Relaxed structures: NiCu

The amount of Co in NiCu was varied, by putting it in place of one Ni atom (next to 3 Cu and 9 Ni) in cells of 32 and 8 atoms. In each cell the atoms and the lattice relaxed.

NiCu (R-3m), spin-polarized, relaxed in r2SCAN:
{"group": "R-3m", "cell": {"a": 2.483, "c": 49.009}, "sites": [["Cu", "6c", 0, 0, 0.3121], ["Cu", "6c", 0, 0, 0.4378], ["Ni", "6c", 0, 0, 0.0629], ["Ni", "6c", 0, 0, 0.1868]]}

NiCu (R-3m), spin-polarized, relaxed in PBEsol:
{"group": "R-3m", "cell": {"a": 2.475, "c": 48.773}, "sites": [["Cu", "6c", 0, 0, 0.312], ["Cu", "6c", 0, 0, 0.4379], ["Ni", "6c", 0, 0, 0.0629], ["Ni", "6c", 0, 0, 0.1869]]}

Co substituting for Ni (next to 3 Cu and 9 Ni) in NiCu (R-3m), 6.25% Co, spin-polarized, relaxed in r2SCAN:
{"group": "R3m", "cell": {"a": 4.971, "c": 49.042}, "sites": [["Co", "3a", 0, 0, 0.1862], ["Cu", "3a", 0, 0, 0.3121], ["Cu", "3a", 0, 0, 0.4376], ["Cu", "3a", 0, 0, 0.5621], ["Cu", "3a", 0, 0, 0.688], ["Cu", "9b", 0.0001, 0.5001, 0.6879], ["Cu", "9b", 0.0001, 0.5001, 0.5623], ["Cu", "9b", 0.0002, 0.5001, 0.3121], ["Cu", "9b", 0.0002, 0.5001, 0.4378], ["Ni", "3a", 0, 0, 0.0629], ["Ni", "3a", 0, 0, 0.8134], ["Ni", "3a", 0, 0, 0.9373], ["Ni", "9b", 0.1667, 0.3334, 0.2705], ["Ni", "9b", 0.1667, 0.3334, 0.5202], ["Ni", "9b", 0.1667, 0.3334, 0.3962], ["Ni", "9b", 0.1672, 0.3344, 0.1465]]}

Co substituting for Ni (next to 3 Cu and 9 Ni) in NiCu (R-3m), 6.25% Co, spin-polarized, relaxed in PBEsol:
{"group": "R3m", "cell": {"a": 4.948, "c": 48.815}, "sites": [["Co", "3a", 0, 0, 0.186], ["Cu", "3a", 0, 0, 0.3121], ["Cu", "3a", 0, 0, 0.4378], ["Cu", "3a", 0, 0, 0.5622], ["Cu", "3a", 0, 0, 0.688], ["Cu", "9b", 0, 0.5, 0.3121], ["Cu", "9b", 0.0001, 0.5, 0.688], ["Cu", "9b", 0.1667, 0.3333, 0.7712], ["Cu", "9b", 0.1668, 0.3336, 0.8955], ["Ni", "3a", 0, 0, 0.0629], ["Ni", "3a", 0, 0, 0.8131], ["Ni", "3a", 0, 0, 0.9371], ["Ni", "9b", 0.0001, 0.5, 0.9371], ["Ni", "9b", 0.0001, 0.5, 0.0629], ["Ni", "9b", 0.0004, 0.5002, 0.187], ["Ni", "9b", 0.1667, 0.3334, 0.1465]]}

Co substituting for Ni (next to 3 Cu and 9 Ni) in NiCu (R-3m), 25% Co, spin-polarized, relaxed in r2SCAN:
8
Lattice="-2.483 0 0 1.2415 -2.1503 0 1.2415 0.7168 16.4203" pbc="T T T"
Cu 0 -1.434 1.048
Ni 0 0 3.089
Cu -1.241 -0.717 5.126
Ni 0 -1.434 7.2
Co 0 0 9.192
Cu 1.241 -0.717 11.299
Ni 0 -1.434 13.345
Cu 0 0 15.383

Co substituting for Ni (next to 3 Cu and 9 Ni) in NiCu (R-3m), 25% Co, spin-polarized, relaxed in PBEsol:
8
Lattice="-2.4742 0 0 1.2371 -2.1427 0 1.2371 0.7142 16.2877" pbc="T T T"
Cu 0 -1.428 1.042
Ni 0 0 3.072
Cu -1.237 -0.714 5.103
Ni 0 -1.428 7.163
Co 0 0 9.113
Cu 1.237 -0.714 11.187
Ni 0 -1.428 13.221
Cu 0 0 15.251
